Relaxed structures: LiBiHf2O6

Hydrostatic pressure was applied to LiBiHf2O6. The atoms and the lattice relaxed at each pressure.

LiBiHf2O6 (I-42m), at 4 GPa, relaxed in PBEsol (VASP):
{"group": "I-42m", "cell": {"a": 5.544, "c": 8.128}, "sites": [["Bi", "2b", 0, 0, 0.5], ["Hf", "4d", 0, 0.5, 0.25], ["Li", "2a", 0, 0, 0], ["O", "4c", 0, 0.5, 0], ["O", "8i", 0.1736, 0.1736, 0.7414]]}

LiBiHf2O6 (I-42m), at 8 GPa, relaxed in PBEsol (VASP):
{"group": "I-42m", "cell": {"a": 5.497, "c": 8.08}, "sites": [["Bi", "2b", 0, 0, 0.5], ["Hf", "4d", 0, 0.5, 0.25], ["Li", "2a", 0, 0, 0], ["O", "4c", 0, 0.5, 0], ["O", "8i", 0.171, 0.171, 0.7445]]}

LiBiHf2O6 (I-42m), at 16 GPa, relaxed in PBEsol (VASP):
{"group": "I-42m", "cell": {"a": 5.413, "c": 7.994}, "sites": [["Bi", "2b", 0, 0, 0.5], ["Hf", "4d", 0, 0.5, 0.25], ["Li", "2a", 0, 0, 0], ["O", "4c", 0, 0.5, 0], ["O", "8i", 0.1666, 0.1666, 0.7512]]}
